Relaxed structures: WMoS2Te2

The amount of As in WMoS2Te2 was varied, by putting it in place of one S atom (next to 3 W) in cells of 24 and 12 atoms. In each cell the atoms and the lattice relaxed.

As substituting for S (next to 3 W) in WMoS2Te2 (P3m1), 12.5% As, relaxed in rVV10:
{"group": "P3m1", "cell": {"a": 6.851, "c": 13.099}, "sites": [["As", "1a", 0, 0, 0.6149], ["Mo", "1a", 0, 0, 0.2396], ["Mo", "3d", 0, 0.5, 0.2392], ["S", "1c", "2/3", "1/3", 0.1275], ["S", "3d", 0.0001, 0.5, 0.6271], ["S", "3d", 0.1666, 0.3332, 0.1273], ["Te", "1a", 0, 0, 0.8819], ["Te", "1c", "2/3", "1/3", 0.3862], ["Te", "3d", 0.1667, 0.3334, 0.3862], ["Te", "3d", 0.5008, 0.0017, 0.8865], ["W", "1c", "2/3", "1/3", 0.7379], ["W", "3d", 0.1688, 0.3376, 0.7377]]}

As substituting for S (next to 3 W) in WMoS2Te2 (P3m1), 25% As, spin-polarized, relaxed in rVV10 (doubtful):
12
Lattice="3.4178 0 0 -1.7089 2.9599 0 0 0 26.4611" pbc="T T T"
S 1.709 0.987 1.654
Mo 0 1.973 3.124
Te 1.709 0.987 5.056
As 0 1.973 8.14
W 1.709 0.987 9.794
Te 0 1.973 11.749
S 1.709 0.987 14.948
Mo 0 1.973 16.422
Te 1.709 0.987 18.347
S 0 1.973 21.547
W 1.709 0.987 23.029
Te 0 1.973 24.959
